Tetragonal Na2MnV2O7 from first principles

The starting structure is that of Na2ZnV2O7 (P-421m), with Zn replaced by Mn.

Method
VASP relaxed the atoms and the lattice in PBE+U, with PBE PAW potentials (O, Na_pv, V_pv, Mn_pv), a 520 eV cutoff, Gaussian smearing of 0.05 eV, U = 3.25 eV on V d, U = 3.9 eV on Mn d and 3×3×4 k-points along the computed cell's own vectors. r2SCAN was run once at that geometry, with no U, from the same starting spins. The spins are collinear and spin–orbit coupling is left out, so no moment has an orbital part. An atom's moment is the part within a sphere round it, so the atoms' moments needn't add up to the cell's. In a test, such moments on V to Ni lay typically 0.2 to 0.4 μB from measured ordered moments. In a test, a search of spin orders like the one below ended with antiparallel spins for three in four known antiferromagnets, and with parallel ones for seven in eight ferromagnets.

Computing times, on virtual CPUs of a shared server
Method | k-points | Work | Runs | Total CPU time
PBE+U (VASP) | 3×3×4 | 1 cell of 24 atoms, relaxed | 3 | 62 min
r2SCAN (VASP) | 3×3×4 | 1 cell of 24 atoms, fixed geometry | 1 | 68 min
A total includes any relaxation, mostly from another method's geometry, and further runs for band edges, spin states, other properties or references, whose cells and meshes can differ.

The PBE+U formation energy is against the pure elements, each relaxed by the same method but with no U on V or Mn. It includes the fitted corrections of Wang et al. (2021) that the Materials Project uses: −0.687 eV for each O, −1.700 eV for each V and −1.668 eV for each Mn. In a test on known compounds, such values lay typically 0.05 eV per atom from measured enthalpies, and over 0.18 in one case of ten. It doesn't show whether the crystal is stable against other compounds.

Results
Net spin moment of the 24-atom cell: PBE+U gives 10.00 μB, r2SCAN gives 9.99 μB
Formation energy: PBE+U gives −2.317 eV/atom
Volume: PBE+U gives 15.98 Å³ per atom

In PBE+U the state given has parallel spins, and a gap at the computed k-points. Its spins started with sizes of 3 μB on V and 5 μB on Mn. The crystal was first relaxed from a start with parallel spins, and one other pattern of signs was then tried at that geometry. The first state is the one given. The other had antiparallel spins that cancel, and lay within 1 meV per atom of Mn of it, above or below. So small a difference leaves the true order open. The relaxation kept the symmetry of the atoms and their starting spins. Any distortions of under 0.02 Å were then averaged out.

Structure
The crystal is tetragonal (P-421m). Its 24-atom cell in extended XYZ format, in Å:
24
Lattice="8.5303 0 0 0 8.5303 0 0 0 5.2691" pbc="T T T"
O 5.582 7.214 4.057
O 0 4.265 4.208
O 7.031 7.737 1.147
O 3.472 2.766 1.147
O 1.316 5.582 1.212
O 1.499 0.793 1.147
O 7.214 2.949 1.212
O 4.265 0 1.061
O 5.058 5.764 1.147
O 5.764 3.472 4.122
O 7.737 1.499 4.122
O 2.949 1.316 4.057
O 2.766 5.058 4.122
O 0.793 7.031 4.122
Na 1.501 2.764 2.706
Na 2.764 7.029 2.563
Na 5.766 1.501 2.563
Na 7.029 5.766 2.706
V 1.23 5.495 4.805
V 5.495 7.3 0.464
V 3.035 1.23 0.464
V 7.3 3.035 4.805
Mn 0 0 0
Mn 4.265 4.265 0

Spin moments in μB, in the same order of atoms:
PBE+U: 0.01 0.00 0.00 0.00 0.01 0.00 0.01 0.00 0.00 0.00 0.00 0.01 0.00 0.00 0.00 0.00 0.00 0.00 0.09 0.09 0.09 0.09 4.55 4.55
r2SCAN: 0.02 0.00 0.01 0.01 0.02 0.01 0.02 0.00 0.01 0.01 0.01 0.02 0.01 0.01 0.00 0.00 0.00 0.00 0.11 0.11 0.11 0.11 4.42 4.42